Relaxed structures: ErRh3C

In ErRh3C, every Er atom was replaced by Sc or Nd. Each began in the structure of ErRh3C, and the atoms and the lattice relaxed within its symmetry.

ScRh3C (Pm-3m), relaxed in PBEsol (VASP):
{"group": "Pm-3m", "cell": {"a": 4.046}, "sites": [["C", "1b", 0.5, 0.5, 0.5], ["Rh", "3c", 0, 0.5, 0.5], ["Sc", "1a", 0, 0, 0]]}

NdRh3C (Pm-3m), relaxed in PBEsol (VASP):
{"group": "Pm-3m", "cell": {"a": 4.144}, "sites": [["C", "1b", 0.5, 0.5, 0.5], ["Nd", "1a", 0, 0, 0], ["Rh", "3c", 0, 0.5, 0.5]]}

ScRh3C (Pm-3m), held on the lattice of ErRh3C, relaxed in PBEsol (VASP):
{"group": "Pm-3m", "cell": {"a": 4.113}, "sites": [["C", "1b", 0.5, 0.5, 0.5], ["Rh", "3c", 0, 0.5, 0.5], ["Sc", "1a", 0, 0, 0]]}
